Relaxed structures: Se

One point defect at a time was put into pure Se: Se vacancy; Se interstitial; Li interstitial. The perfect cell has 27 atoms. Its lattice was held, and the atoms relaxed.

A neutral Se interstitial in Se (P3221), 27-atom cell, relaxed in PBE+D3(BJ) (GPAW):
28
Lattice="5.1349 6.0598 3.4987 -5.1349 0 6.9973 5.1349 -6.0598 3.4987" pbc="T T T"
Se 1.168 0.431 1.38
Se 3.399 -1.434 2.587
Se 3.378 2.707 2.779
Se 5.113 -2.881 3.527
Se 5.074 1.16 3.548
Se -0.121 1.523 3.831
Se 1.72 -1.507 4.323
Se 1.706 2.902 4.517
Se -1.27 -0.365 5.776
Se 3.405 -3.33 5.977
Se 3.349 0.609 6.103
Se 8.504 0.636 6.055
Se 3.474 4.655 6.11
Se -0.075 3.301 6.873
Se 5.091 -0.842 6.956
Se 5.139 3.096 6.954
Se 0.328 -1.509 7.171
Se -1.979 1.264 7.253
Se 1.616 0.437 7.781
Se 6.834 0.617 7.807
Se 1.741 4.548 7.843
Se 1.853 -3.841 7.85
Se 3.342 -1.27 9.527
Se 3.462 2.46 9.656
Se -0.096 5.154 10.401
Se 5.174 0.917 10.485
Se 1.67 -1.353 11.307
Se 1.715 2.619 11.334

A neutral Li interstitial in Se (P3221), 27-atom cell, relaxed in PBE+D3(BJ) (GPAW):
28
Lattice="5.1349 6.0598 3.4987 -5.1349 0 6.9973 5.1349 -6.0598 3.4987" pbc="T T T"
Se 3.409 -1.505 2.616
Se 3.414 2.525 2.644
Se 5.045 4.978 3.443
Se 0.008 0.999 3.517
Se 5.119 -2.907 3.628
Se 1.711 -1.517 4.363
Se 1.695 2.515 4.362
Se -1.655 0.253 6.111
Se 3.443 0.534 6.122
Se 3.456 -3.54 6.153
Se 8.558 0.552 6.17
Se 3.448 4.547 6.151
Se 0.039 3.143 6.903
Se 5.145 -0.958 7.009
Se 5.147 3.052 7.009
Se 0.111 -1.077 7.074
Se 1.733 0.551 7.843
Se 1.731 -3.541 7.869
Se -3.458 0.237 7.893
Se 6.845 0.529 7.89
Se 1.744 4.549 7.892
Se 3.455 -1.357 9.604
Se 3.46 2.516 9.666
Li 2.57 -3.625 10.506
Se -0.003 1.018 10.456
Se 5.157 1.016 10.557
Se 1.693 2.511 11.341
Se 1.694 -1.352 11.415
